Relaxed structures: SiGe2

The amount of Ga in SiGe2 was varied, by putting it in place of one Si atom (next to 4 Si) in cells of 36 and 12 atoms. In each cell the atoms and the lattice relaxed.

Ga substituting for Si (next to 4 Si) in SiGe2 (P3m1), 8.33% Ga, relaxed in PBEsol (GPAW):
{"group": "P31m", "cell": {"a": 6.88, "c": 19.357}, "sites": [["Ga", "1a", 0, 0, 0.6654], ["Ge", "1a", 0, 0, 0.1647], ["Ge", "1a", 0, 0, 0.2913], ["Ge", "2b", "1/3", "2/3", 0.1649], ["Ge", "2b", "1/3", "2/3", 0.292], ["Ge", "3c", 0, 0.3319, 0.4622], ["Ge", "3c", 0, 0.3326, 0.3353], ["Ge", "3c", 0, 0.3329, 0.8292], ["Ge", "3c", 0, 0.3344, 0.9569], ["Ge", "3c", 0, 0.6644, 0.5063], ["Ge", "3c", 0, 0.6668, 0.1213], ["Si", "1a", 0, 0, 0.7905], ["Si", "2b", "1/3", "2/3", 0.6657], ["Si", "2b", "1/3", "2/3", 0.7883], ["Si", "3c", 0, 0.6603, 0.6307], ["Si", "3c", 0, 0.6674, 0.9969]]}

Ga substituting for Si (next to 4 Si) in SiGe2 (P3m1), 25% Ga, relaxed in PBEsol (GPAW):
12
Lattice="3.9706 0 0 -1.9853 -3.4386 0 0 0 -19.6357" pbc="T T T"
Si 0 0 -19.612
Ge 1.985 -1.146 -18.831
Ge 1.985 -1.146 -16.355
Si 0 -2.292 -15.569
Ga 0 -2.292 -13.136
Si 0 0 -12.27
Ge 0 0 -9.888
Ge 1.985 -1.146 -9.01
Ge 1.985 -1.146 -6.552
Ge 0 -2.292 -5.696
Ge 0 -2.292 -3.239
Ge 0 0 -2.384
